Relaxed structures: AgCu19

One point defect at a time was put into AgCu19: Cu vacancy (site 3 of 10); Cu vacancy (site 9 of 10). The perfect cell has 40 atoms. Its lattice was held, and the atoms relaxed.

A neutral Cu vacancy (site 3 of 10) in AgCu19 (P-1), 40-atom cell, relaxed in r2SCAN:
39
Lattice="-3.6926 -5.627 0.0374 5.1228 -5.6697 -0.0019 -1.492 2.6867 9.4368" pbc="T T T"
Cu 0.704 -5.675 0.042
Cu 5.113 -5.659 0.004
Cu 2.148 -8.887 0.506
Cu 1.453 -3.268 0.477
Cu 2.906 -6.523 0.938
Cu -1.476 -6.506 0.962
Cu -0.752 -4.121 1.42
Cu 3.656 -4.125 1.404
Cu 0.005 -1.719 1.857
Cu -2.947 -4.964 2.325
Cu 1.456 -5.027 2.305
Cu -2.225 -2.514 2.775
Cu 2.22 -2.55 2.753
Cu -0.684 -5.877 3.267
Cu 3.706 -5.868 3.264
Cu 0.701 -9.014 3.695
Cu -0.018 -3.423 3.711
Cu 1.445 -6.75 4.236
Cu 0.735 -1.12 4.225
Ag -2.237 -4.292 4.738
Ag 2.195 -4.307 4.715
Cu -0.766 -7.491 5.227
Cu -1.489 -1.848 5.209
Cu -0.027 -5.2 5.738
Cu -0.741 0.443 5.743
Cu 0.649 -2.759 6.18
Cu -3.757 -2.729 6.196
Cu -2.259 -6.059 6.71
Cu 2.15 -6.07 6.687
Cu 2.887 -3.629 7.146
Cu -1.525 -3.625 7.173
Cu -0.071 -6.883 7.626
Cu -0.792 -1.251 7.601
Cu -3.731 -4.483 8.088
Cu 0.673 -4.499 8.061
Cu -2.992 -2.099 8.545
Cu 1.407 -2.118 8.529
Cu -1.525 -5.352 9.041
Cu -2.253 0.297 8.995

A neutral Cu vacancy (site 3 of 10) in AgCu19 (P-1), 40-atom cell, relaxed in PBEsol:
39
Lattice="-3.6795 -5.6047 0.0383 5.1019 -5.6454 -0.0004 -1.4853 2.6732 9.3959" pbc="T T T"
Cu 0.701 -5.652 0.044
Cu 5.093 -5.635 0.006
Cu 2.137 -8.849 0.508
Cu 1.446 -3.255 0.477
Cu 2.892 -6.495 0.937
Cu -1.471 -6.48 0.962
Cu -0.751 -4.103 1.416
Cu 3.642 -4.106 1.4
Cu 0.003 -1.712 1.852
Cu 1.448 -5.008 2.3
Cu -2.937 -4.944 2.319
Cu 2.211 -2.543 2.745
Cu -2.219 -2.507 2.768
Cu -0.686 -5.853 3.257
Cu 3.688 -5.842 3.254
Cu 0.696 -8.981 3.688
Cu -0.019 -3.41 3.7
Cu 1.437 -6.72 4.219
Cu 0.732 -1.112 4.208
Ag -2.228 -4.277 4.718
Ag 2.184 -4.29 4.696
Cu -0.765 -7.466 5.206
Cu -1.484 -1.846 5.187
Cu -0.028 -5.179 5.71
Cu -0.738 0.443 5.712
Cu 0.649 -2.751 6.152
Cu -3.74 -2.722 6.168
Cu -2.25 -6.033 6.678
Cu 2.141 -6.044 6.655
Cu -1.518 -3.612 7.139
Cu 2.877 -3.616 7.113
Cu -0.071 -6.856 7.593
Cu -0.787 -1.248 7.567
Cu 0.671 -4.483 8.026
Cu -3.716 -4.467 8.053
Cu -2.98 -2.092 8.508
Cu 1.403 -2.11 8.491
Cu -1.519 -5.331 9.004
Cu -2.243 0.294 8.956

A neutral Cu vacancy (site 9 of 10) in AgCu19 (P-1), 40-atom cell, relaxed in r2SCAN:
39
Lattice="-3.6926 -5.627 0.0374 5.1228 -5.6697 -0.0019 -1.492 2.6867 9.4368" pbc="T T T"
Cu 1.487 -3.275 0.444
Cu 2.181 -8.896 0.478
Cu -1.469 -6.503 0.943
Cu 2.939 -6.488 0.906
Cu -0.726 -4.114 1.409
Cu 3.667 -4.132 1.367
Cu 0.735 -7.362 1.864
Cu 0.01 -1.714 1.851
Cu -2.94 -4.97 2.314
Cu 1.473 -4.994 2.301
Cu 2.203 -2.562 2.753
Cu -2.198 -2.528 2.784
Cu -0.708 -5.86 3.289
Cu 3.704 -5.866 3.264
Cu 0.688 -9.05 3.731
Cu -0.031 -3.417 3.718
Cu 0.712 -1.125 4.24
Cu 1.433 -6.757 4.253
Ag -2.248 -4.303 4.749
Ag 2.17 -4.31 4.739
Cu -1.507 -1.856 5.232
Cu -0.794 -7.495 5.251
Cu -0.755 0.436 5.742
Cu -0.048 -5.204 5.765
Cu 0.638 -2.76 6.207
Cu -3.781 -2.734 6.209
Cu -2.273 -6.088 6.741
Cu 2.137 -6.067 6.696
Cu -1.525 -3.623 7.172
Cu 2.852 -3.607 7.17
Cu -0.087 -6.896 7.628
Cu -0.779 -1.258 7.606
Cu -3.732 -4.487 8.071
Cu 0.683 -4.484 8.06
Cu -2.986 -2.096 8.539
Cu -1.518 -5.362 9
Cu -2.229 0.306 8.987
Cu -0.747 -2.951 9.443
Cu -0.064 -8.596 9.464

A neutral Cu vacancy (site 9 of 10) in AgCu19 (P-1), 40-atom cell, relaxed in PBEsol:
39
Lattice="-3.6795 -5.6047 0.0383 5.1019 -5.6454 -0.0004 -1.4853 2.6732 9.3959" pbc="T T T"
Cu 1.481 -3.263 0.443
Cu 2.171 -8.859 0.479
Cu -1.466 -6.477 0.942
Cu 2.926 -6.461 0.905
Cu -0.725 -4.098 1.405
Cu 3.651 -4.115 1.361
Cu 0.009 -1.708 1.846
Cu 0.729 -7.332 1.86
Cu 1.464 -4.973 2.296
Cu -2.931 -4.95 2.31
Cu 2.193 -2.554 2.746
Cu -2.192 -2.521 2.777
Cu -0.71 -5.835 3.279
Cu 3.685 -5.84 3.254
Cu 0.683 -9.016 3.722
Cu -0.031 -3.405 3.709
Cu 1.426 -6.726 4.237
Cu 0.71 -1.117 4.223
Ag -2.239 -4.287 4.73
Ag 2.161 -4.293 4.72
Cu -0.791 -7.468 5.229
Cu -1.5 -1.853 5.209
Cu -0.048 -5.182 5.736
Cu -0.752 0.436 5.713
Cu 0.64 -2.75 6.18
Cu -3.763 -2.726 6.18
Cu -2.264 -6.062 6.709
Cu 2.13 -6.041 6.665
Cu -1.519 -3.611 7.138
Cu 2.842 -3.593 7.137
Cu -0.086 -6.869 7.595
Cu -0.772 -1.255 7.572
Cu -3.718 -4.471 8.037
Cu 0.681 -4.466 8.026
Cu -2.974 -2.089 8.502
Cu -2.22 0.302 8.947
Cu -1.513 -5.343 8.962
Cu -0.067 -8.563 9.426
Cu -0.744 -2.942 9.403
